Relaxed structures: Pt6Ge3Si

One point defect at a time was put into Pt6Ge3Si: Pt-on-Ge antisite (8-fold site); Pt vacancy (next to 3 Ge, 4 Pt and 2 Si); Ge-on-Pt antisite (next to 3 Ge, 5 Pt and 2 Si). The perfect cell has 30 atoms. Its lattice was held, and the atoms relaxed.

Pt6Ge3Si (C2/m), relaxed in r2SCAN:
{"group": "C2/m", "cell": {"a": 12.301, "b": 3.362, "c": 7.659, "beta": 90.28}, "sites": [["Ge", "2b", 0, 0.5, 0], ["Ge", "4i", 0.2426, 0, 0.7496], ["Pt", "4i", 0.0347, 0, 0.743], ["Pt", "4i", 0.1567, 0, 0.4441], ["Pt", "4i", 0.1584, 0, 0.0555], ["Si", "2d", 0, 0.5, 0.5]]}

A neutral Pt-on-Ge antisite (8-fold site) in Pt6Ge3Si (C2/m), 30-atom cell, relaxed in r2SCAN:
{"group": "C2/m", "cell": {"a": 12.301, "b": 10.086, "c": 7.659, "beta": 90.28}, "sites": [["Ge", "4g", 0, 0.1677, 0], ["Ge", "4i", 0.2432, 0, 0.7556], ["Ge", "8j", 0.2406, 0.3332, 0.7479], ["Pt", "2b", 0, 0.5, 0], ["Pt", "4i", 0.0356, 0, 0.7468], ["Pt", "4i", 0.1541, 0, 0.4444], ["Pt", "4i", 0.1595, 0, 0.0602], ["Pt", "8j", 0.0332, 0.3247, 0.7384], ["Pt", "8j", 0.159, 0.3383, 0.4432], ["Pt", "8j", 0.1602, 0.3279, 0.0554], ["Si", "2d", 0, 0.5, 0.5], ["Si", "4h", 0, 0.1664, 0.5]]}

A neutral Pt-on-Ge antisite (8-fold site) in Pt6Ge3Si (C2/m), 30-atom cell, relaxed in PBEsol:
{"group": "C2/m", "cell": {"a": 12.231, "b": 10.016, "c": 7.655, "beta": 90.22}, "sites": [["Ge", "4g", 0, 0.1672, 0], ["Ge", "4i", 0.243, 0, 0.7549], ["Ge", "8j", 0.2404, 0.3332, 0.748], ["Pt", "2b", 0, 0.5, 0], ["Pt", "4i", 0.035, 0, 0.746], ["Pt", "4i", 0.155, 0, 0.4444], ["Pt", "4i", 0.1595, 0, 0.059], ["Pt", "8j", 0.0327, 0.3252, 0.7396], ["Pt", "8j", 0.1588, 0.3377, 0.4439], ["Pt", "8j", 0.1603, 0.3281, 0.0552], ["Si", "2d", 0, 0.5, 0.5], ["Si", "4h", 0, 0.1665, 0.5]]}

A neutral Pt vacancy (next to 3 Ge, 4 Pt and 2 Si) in Pt6Ge3Si (C2/m), 30-atom cell, relaxed in r2SCAN:
29
Lattice="0.0187 0 7.6589 6.1503 5.043 0.015 -6.1503 5.043 -0.015" pbc="T T T"
Ge 0.034 1.66 0.095
Ge 0.034 8.426 0.095
Pt -1.959 3.351 0.431
Pt -1.959 6.735 0.431
Pt 4.306 5.043 0.484
Ge 3.008 3.39 1.93
Ge -3.259 5.043 1.873
Ge 3.008 6.696 1.93
Pt 0.419 3.42 1.976
Pt 0.419 6.666 1.976
Pt -1.952 3.375 3.394
Pt 4.449 5.043 3.351
Pt -1.952 6.711 3.394
Si 0.022 1.717 3.807
Si 0.022 8.369 3.807
Si -0.029 5.043 3.894
Pt -4.362 5.043 4.081
Pt 1.955 3.403 4.26
Pt 1.955 6.683 4.26
Pt -0.43 3.301 5.7
Ge -3 3.363 5.722
Ge 3.219 5.043 5.744
Pt 5.748 5.043 5.729
Ge -3 6.723 5.722
Pt -0.43 6.785 5.7
Pt 1.979 3.385 7.24
Pt -4.215 5.043 7.231
Pt 1.979 6.701 7.24
Ge -0.009 5.043 7.608

A neutral Pt vacancy (next to 3 Ge, 4 Pt and 2 Si) in Pt6Ge3Si (C2/m), 30-atom cell, relaxed in PBEsol:
29
Lattice="0.0147 0 7.6554 6.1155 5.0082 0.0119 -6.1155 5.0082 -0.0119" pbc="T T T"
Ge 0.049 1.641 0.13
Ge 0.049 8.375 0.13
Pt -1.955 3.315 0.428
Pt -1.955 6.701 0.428
Pt 4.277 5.008 0.475
Ge 2.975 3.376 1.927
Ge -3.235 5.008 1.875
Ge 2.975 6.64 1.927
Pt 0.4 3.432 1.97
Pt 0.4 6.584 1.97
Pt 4.412 5.008 3.349
Pt -1.948 3.344 3.397
Pt -1.948 6.672 3.397
Si 0.032 1.698 3.78
Si 0.032 8.318 3.78
Si -0.052 5.008 3.925
Pt -4.313 5.008 4.094
Pt 1.938 3.395 4.251
Pt 1.938 6.622 4.251
Pt -0.423 3.229 5.702
Ge -2.987 3.329 5.719
Ge 3.218 5.008 5.737
Pt 5.734 5.008 5.724
Ge -2.987 6.687 5.719
Pt -0.423 6.787 5.702
Pt 1.962 3.374 7.235
Pt -4.179 5.008 7.229
Pt 1.962 6.642 7.235
Ge -0.037 5.008 7.567

A neutral Ge-on-Pt antisite (next to 3 Ge, 5 Pt and 2 Si) in Pt6Ge3Si (C2/m), 30-atom cell, relaxed in r2SCAN:
30
Lattice="0.0187 0 7.6589 6.1503 5.043 0.015 -6.1503 5.043 -0.015" pbc="T T T"
Ge 0.076 1.682 0.063
Ge 0.076 8.404 0.063
Pt -1.935 3.272 0.422
Pt -1.935 6.814 0.422
Pt 4.236 5.043 0.47
Ge -3.135 5.043 1.731
Pt -5.648 5.043 1.944
Ge 2.966 3.368 1.955
Pt 0.379 3.506 2.003
Pt 0.379 6.58 2.003
Ge 2.966 6.718 1.955
Pt 4.308 5.043 3.428
Pt -2.037 3.551 3.466
Pt -2.037 6.535 3.466
Si -0.171 1.81 3.663
Si -0.171 8.276 3.663
Si 0.015 5.043 3.988
Ge -4.245 5.043 4.206
Pt 1.974 3.419 4.265
Pt 1.974 6.667 4.265
Pt -0.375 3.176 5.675
Pt 5.864 5.043 5.673
Pt -0.375 6.91 5.675
Ge -2.929 3.218 5.804
Ge 3.265 5.043 5.77
Ge -2.929 6.868 5.804
Pt -4.11 5.043 7.103
Pt 1.952 3.45 7.284
Pt 1.952 6.636 7.284
Ge -0.077 5.043 7.54

A neutral Ge-on-Pt antisite (next to 3 Ge, 5 Pt and 2 Si) in Pt6Ge3Si (C2/m), 30-atom cell, relaxed in PBEsol:
30
Lattice="0.0147 0 7.6554 6.1155 5.0082 0.0119 -6.1155 5.0082 -0.0119" pbc="T T T"
Ge 0.097 1.676 0.087
Ge 0.097 8.34 0.087
Pt -1.932 3.238 0.417
Pt -1.932 6.778 0.417
Pt 4.216 5.008 0.478
Ge -3.11 5.008 1.737
Pt -5.624 5.008 1.95
Ge 2.941 3.346 1.957
Pt 0.362 3.521 1.989
Pt 0.362 6.496 1.989
Ge 2.941 6.671 1.957
Pt 4.275 5.008 3.428
Pt -2.024 3.524 3.475
Pt -2.024 6.493 3.475
Si -0.16 1.799 3.628
Si -0.16 8.217 3.628
Si 0.001 5.008 4.03
Ge -4.226 5.008 4.21
Pt 1.957 3.398 4.256
Pt 1.957 6.618 4.256
Pt -0.366 3.091 5.676
Pt 5.829 5.008 5.677
Pt -0.366 6.925 5.676
Ge -2.919 3.185 5.804
Ge 3.262 5.008 5.766
Ge -2.919 6.831 5.804
Pt -4.084 5.008 7.112
Pt 1.94 3.454 7.282
Pt 1.94 6.562 7.282
Ge -0.115 5.008 7.475
